Relaxed structures: W3Ge2Si4

One point defect at a time was put into W3Ge2Si4: Si vacancy (next to 4 Ge, 1 Si and 5 W); Ge vacancy. The perfect cell has 36 atoms. Its lattice was held, and the atoms relaxed.

W3Ge2Si4 (I4/mmm), relaxed in PBE (Quantum ESPRESSO):
{"group": "I4/mmm", "cell": {"a": 3.268, "c": 24.027}, "sites": [["Ge", "4e", 0, 0, 0.3878], ["Si", "4e", 0, 0, 0.0536], ["Si", "4e", 0, 0, 0.2771], ["W", "2b", 0, 0, 0.5], ["W", "4e", 0, 0, 0.1686]]}

A neutral Si vacancy (next to 4 Ge, 1 Si and 5 W) in W3Ge2Si4 (I4/mmm), 36-atom cell, relaxed in PBE (Quantum ESPRESSO):
35
Lattice="-6.5354 0 0 0 6.5354 0 1.6338 1.6338 -12.0133" pbc="T T T"
W -4.862 1.673 -11.995
W -1.674 1.674 -11.993
W -4.862 4.862 -11.993
W -1.674 4.862 -11.995
Si 0 6.535 -10.96
Si -3.267 3.268 -10.716
Si 0 3.268 -10.726
Si -3.267 6.535 -10.726
Ge -4.92 1.615 -9.337
Ge -1.615 1.615 -9.334
Ge -4.921 4.921 -9.334
Ge -1.615 4.92 -9.333
W -3.271 3.264 -7.96
W 0.003 3.264 -7.951
W -3.271 6.539 -7.951
W 0.003 6.538 -7.959
Si -4.898 1.638 -6.659
Si -1.638 1.638 -6.662
Si -4.897 4.898 -6.662
Si -1.637 4.898 -6.665
Si -3.281 3.254 -5.337
Si 0.014 3.254 -5.336
Si -3.281 6.549 -5.336
Si 0.013 6.549 -5.341
W -1.633 1.633 -4.061
W -4.902 4.903 -4.061
W -1.633 4.902 -4.126
W -4.902 1.633 -4.024
Ge -3.192 3.343 -2.634
Ge -0.076 3.344 -2.633
Ge -3.192 6.46 -2.633
Ge -0.075 6.46 -2.634
Si -4.902 1.633 -1.344
Si -1.633 1.633 -1.284
Si -4.902 4.902 -1.284

A neutral Ge vacancy in W3Ge2Si4 (I4/mmm), 36-atom cell, relaxed in PBE (Quantum ESPRESSO):
35
Lattice="-6.5354 0 0 0 6.5354 0 1.6338 1.6338 -12.0133" pbc="T T T"
W 1.633 1.633 -12.002
Si -3.16 3.375 -10.652
Si -0.108 3.376 -10.651
Si -3.16 6.427 -10.651
Si -0.107 6.429 -10.652
Ge -4.902 1.633 -9.384
Ge -1.634 1.633 -9.331
Ge -4.902 4.902 -9.331
W -3.3 3.236 -7.955
W 0.031 3.236 -7.954
W -3.299 6.567 -7.954
W 0.031 6.566 -7.955
Si -1.634 4.902 -6.842
Si -4.902 1.634 -6.669
Si -1.634 1.634 -6.667
Si -4.901 4.901 -6.667
Si -3.254 3.281 -5.366
Si -0.013 3.281 -5.366
Si -3.254 6.522 -5.366
Si -0.013 6.522 -5.367
W -4.902 1.633 -4.056
W -1.633 4.902 -4.083
W -1.633 1.633 -4.048
W -4.902 4.902 -4.048
Ge -3.269 3.267 -2.69
Ge 0.002 3.266 -2.691
Ge -3.269 6.537 -2.691
Ge 0.001 6.537 -2.692
Si -4.915 1.621 -1.262
Si -1.621 1.621 -1.262
Si -4.915 4.915 -1.262
Si -1.621 4.915 -1.265
W -3.267 3.269 -0.052
W -0.001 3.269 -0.014
W -3.266 6.534 -0.014
